Relaxed structures: Ga3AsSb2

One point defect at a time was put into Ga3AsSb2: Ga vacancy (next to 1 As and 3 Sb); Sb-on-As antisite; H interstitial. The perfect cell has 30 atoms. Its lattice was held, and the atoms relaxed.

Ga3AsSb2 (Cm), relaxed in PBE (VASP):
{"group": "Cm", "cell": {"a": 7.421, "b": 12.863, "c": 4.295, "beta": 125.36}, "sites": [["As", "2a", 0.2493, 0.5, 0.7492], ["Ga", "2a", 0.0208, 0.5, 0.0211], ["Ga", "4b", 0.4885, 0.3422, 0.9886], ["Sb", "4b", 0.2514, 0.1658, 0.7512]]}

A neutral Ga vacancy (next to 1 As and 3 Sb) in Ga3AsSb2 (Cm), 30-atom cell, spin-polarized, relaxed in PBE (VASP):
29
Lattice="6.442 6.4317 3.0257 6.442 -6.4317 3.0257 8.5894 0 -6.0514" pbc="T T T"
Sb 10.736 2.151 -4.553
Sb 10.741 -2.133 -4.505
Ga 14.96 -4.392 -3.026
Ga 10.846 0.029 -2.856
Ga 6.452 0.058 -2.933
Ga 14.962 0.003 -2.822
As 4.281 -0.015 -1.536
As 8.615 0 -1.533
As 17.168 -0.008 -1.526
Sb 12.797 4.313 -1.513
As 12.886 -0.183 -1.367
Sb 12.881 -4.07 -1.317
Ga 4.348 -2.035 -0.05
Ga 8.751 -2.034 -0.06
Ga 12.891 1.983 -0.138
Ga 4.306 2.086 -0.132
Ga 8.576 2.076 -0.108
Ga 17.019 -2.031 -0.044
Ga 17.279 2.016 -0.012
Sb 11.097 -2.153 1.35
Sb 14.659 -2.144 1.395
Sb 6.526 -2.127 1.541
Sb 6.419 2.1 1.522
Sb 10.736 2.136 1.497
Sb 15.032 2.133 1.504
Ga 6.42 4.389 2.961
Ga 10.738 -0.081 3.096
Ga 14.992 -0.05 3.118
As 12.841 0.015 4.546

A neutral Sb-on-As antisite in Ga3AsSb2 (Cm), 30-atom cell, relaxed in PBE (VASP):
30
Lattice="6.442 6.4317 3.0257 6.442 -6.4317 3.0257 8.5894 0 -6.0514" pbc="T T T"
Sb 10.765 -2.139 -4.518
Sb 10.765 2.139 -4.518
Ga 15.03 -4.293 -3.018
Ga 15.03 4.293 -3.018
Ga 6.481 0 -2.89
Ga 10.729 0 -2.9
Ga 15.005 0 -2.897
Sb 12.876 -4.284 -1.465
As 4.344 0 -1.524
As 8.605 0 -1.507
As 12.866 0 -1.521
As 17.135 0 -1.506
Sb 12.876 4.284 -1.465
Ga 4.297 -2.03 -0.078
Ga 8.579 -2.048 -0.086
Ga 12.863 -2.01 -0.056
Ga 17.207 -2.037 -0.072
Ga 4.297 2.03 -0.078
Ga 8.579 2.048 -0.086
Ga 12.863 2.01 -0.056
Ga 17.207 2.037 -0.072
Sb 6.441 -2.106 1.518
Sb 10.708 -2.14 1.508
Sb 15.046 -2.137 1.483
Sb 6.441 2.106 1.518
Sb 10.708 2.14 1.508
Sb 15.046 2.137 1.483
Ga 10.602 0 3.094
Ga 15.152 0 3.079
Sb 12.883 0 4.525

A neutral H interstitial in Ga3AsSb2 (Cm), 30-atom cell, relaxed in PBE (VASP):
31
Lattice="6.442 6.4317 3.0257 6.442 -6.4317 3.0257 8.5894 0 -6.0514" pbc="T T T"
Sb 10.763 -2.12 -4.52
Sb 10.763 2.12 -4.52
Ga 6.017 0 -3.138
Ga 10.92 0 -2.895
Ga 15.107 0 -2.86
H 7.733 0 -2.266
Sb 12.897 -4.239 -1.534
As 4.195 0 -1.462
As 12.994 0 -1.478
As 17.221 0 -1.487
Sb 12.897 4.239 -1.534
As 8.981 0 -1.266
Ga 17.191 -2.047 -0.077
Ga 17.191 2.047 -0.077
Ga 8.639 -2.117 0.026
Ga 4.33 -2.042 -0.03
Ga 12.91 -2.023 -0.025
Ga 4.33 2.042 -0.03
Ga 12.91 2.023 -0.025
Ga 8.639 2.117 0.026
Sb 15.069 -2.125 1.53
Sb 15.069 2.125 1.53
Sb 6.472 -2.123 1.561
Sb 10.79 -2.137 1.572
Sb 6.472 2.123 1.561
Sb 10.79 2.137 1.572
Ga 6.475 -4.416 2.966
Ga 6.475 4.416 2.966
Ga 10.744 0 3.182
Ga 14.979 0 3.16
As 12.875 0 4.541
